Relaxed structures: Ti6Bi2P

In Ti6Bi2P, every Ti atom was replaced by Sc, Mn, Hf or Ta. Each began in the structure of Ti6Bi2P, and the atoms and the lattice relaxed within its symmetry.

Ti6Bi2P (P-62m), relaxed in PBEsol (VASP):
{"group": "P-62m", "cell": {"a": 7.237, "c": 3.513}, "sites": [["Bi", "2c", "1/3", "2/3", 0], ["P", "1b", 0, 0, 0.5], ["Ti", "3f", 0, 0.7652, 0], ["Ti", "3g", 0, 0.3575, 0.5]]}

Ti6Bi2P (P-62m), relaxed in revTPSS (VASP):
{"group": "P-62m", "cell": {"a": 7.264, "c": 3.51}, "sites": [["Bi", "2c", "1/3", "2/3", 0], ["P", "1b", 0, 0, 0.5], ["Ti", "3f", 0, 0.7639, 0], ["Ti", "3g", 0, 0.3588, 0.5]]}

Ti6Bi2P (P-62m), relaxed in SCAN+rVV10 (VASP):
{"group": "P-62m", "cell": {"a": 7.192, "c": 3.604}, "sites": [["Bi", "2c", "1/3", "2/3", 0], ["P", "1b", 0, 0, 0.5], ["Ti", "3f", 0, 0.7665, 0], ["Ti", "3g", 0, 0.3614, 0.5]]}

Sc6Bi2P (P-62m), relaxed in PBEsol (VASP):
{"group": "P-62m", "cell": {"a": 7.619, "c": 3.89}, "sites": [["Bi", "2c", "1/3", "2/3", 0], ["P", "1b", 0, 0, 0.5], ["Sc", "3f", 0, 0.7644, 0], ["Sc", "3g", 0, 0.3862, 0.5]]}

Sc6Bi2P (P-62m), relaxed in SCAN+rVV10 (VASP):
{"group": "P-62m", "cell": {"a": 7.671, "c": 3.91}, "sites": [["Bi", "2c", "1/3", "2/3", 0], ["P", "1b", 0, 0, 0.5], ["Sc", "3f", 0, 0.7641, 0], ["Sc", "3g", 0, 0.3875, 0.5]]}

Mn6Bi2P (P-62m), spin-polarized, relaxed in PBEsol (VASP) (doubtful: it relaxed to a cell whose proportions differ from the given one's by over 8%):
{"group": "P-62m", "cell": {"a": 6.822, "c": 3.362}, "sites": [["Bi", "2c", "1/3", "2/3", 0], ["Mn", "3f", 0, 0.7702, 0], ["Mn", "3g", 0, 0.3453, 0.5], ["P", "1b", 0, 0, 0.5]]}

Mn6Bi2P (P-62m), spin-polarized, relaxed in SCAN+rVV10 (VASP):
{"group": "P-62m", "cell": {"a": 6.891, "c": 3.714}, "sites": [["Bi", "2c", "1/3", "2/3", 0], ["Mn", "3f", 0, 0.7832, 0], ["Mn", "3g", 0, 0.3546, 0.5], ["P", "1b", 0, 0, 0.5]]}

Hf6Bi2P (P-62m), relaxed in PBEsol (VASP):
{"group": "P-62m", "cell": {"a": 7.589, "c": 3.747}, "sites": [["Bi", "2c", "1/3", "2/3", 0], ["Hf", "3f", 0, 0.7624, 0], ["Hf", "3g", 0, 0.3692, 0.5], ["P", "1b", 0, 0, 0.5]]}

Hf6Bi2P (P-62m), relaxed in revTPSS (VASP):
{"group": "P-62m", "cell": {"a": 7.598, "c": 3.747}, "sites": [["Bi", "2c", "1/3", "2/3", 0], ["Hf", "3f", 0, 0.7622, 0], ["Hf", "3g", 0, 0.3703, 0.5], ["P", "1b", 0, 0, 0.5]]}

Hf6Bi2P (P-62m), relaxed in SCAN+rVV10 (VASP):
{"group": "P-62m", "cell": {"a": 7.572, "c": 3.752}, "sites": [["Bi", "2c", "1/3", "2/3", 0], ["Hf", "3f", 0, 0.7623, 0], ["Hf", "3g", 0, 0.3695, 0.5], ["P", "1b", 0, 0, 0.5]]}

Ta6Bi2P (P-62m), relaxed in r2SCAN (VASP):
{"group": "P-62m", "cell": {"a": 7.543, "c": 3.431}, "sites": [["Bi", "2c", "1/3", "2/3", 0], ["P", "1b", 0, 0, 0.5], ["Ta", "3f", 0, 0.7593, 0], ["Ta", "3g", 0, 0.3573, 0.5]]}

Ta6Bi2P (P-62m), relaxed in PBEsol (VASP):
{"group": "P-62m", "cell": {"a": 7.524, "c": 3.378}, "sites": [["Bi", "2c", "1/3", "2/3", 0], ["P", "1b", 0, 0, 0.5], ["Ta", "3f", 0, 0.7579, 0], ["Ta", "3g", 0, 0.3594, 0.5]]}

Ta6Bi2P (P-62m), relaxed in SCAN+rVV10 (VASP):
{"group": "P-62m", "cell": {"a": 7.475, "c": 3.409}, "sites": [["Bi", "2c", "1/3", "2/3", 0], ["P", "1b", 0, 0, 0.5], ["Ta", "3f", 0, 0.7586, 0], ["Ta", "3g", 0, 0.3565, 0.5]]}

Hf6Bi2P (P-62m), held on the lattice of Ti6Bi2P, relaxed in r2SCAN (VASP):
{"group": "P-62m", "cell": {"a": 7.235, "c": 3.621}, "sites": [["Bi", "2c", "1/3", "2/3", 0], ["Hf", "3f", 0, 0.7591, 0], ["Hf", "3g", 0, 0.3787, 0.5], ["P", "1b", 0, 0, 0.5]]}

Hf6Bi2P (P-62m), held on the lattice of Ti6Bi2P, relaxed in PBEsol (VASP):
{"group": "P-62m", "cell": {"a": 7.237, "c": 3.513}, "sites": [["Bi", "2c", "1/3", "2/3", 0], ["Hf", "3f", 0, 0.7559, 0], ["Hf", "3g", 0, 0.3758, 0.5], ["P", "1b", 0, 0, 0.5]]}

Hf6Bi2P (P-62m), held on the lattice of Ti6Bi2P, relaxed in SCAN+rVV10 (VASP):
{"group": "P-62m", "cell": {"a": 7.191, "c": 3.605}, "sites": [["Bi", "2c", "1/3", "2/3", 0], ["Hf", "3f", 0, 0.7587, 0], ["Hf", "3g", 0, 0.378, 0.5], ["P", "1b", 0, 0, 0.5]]}
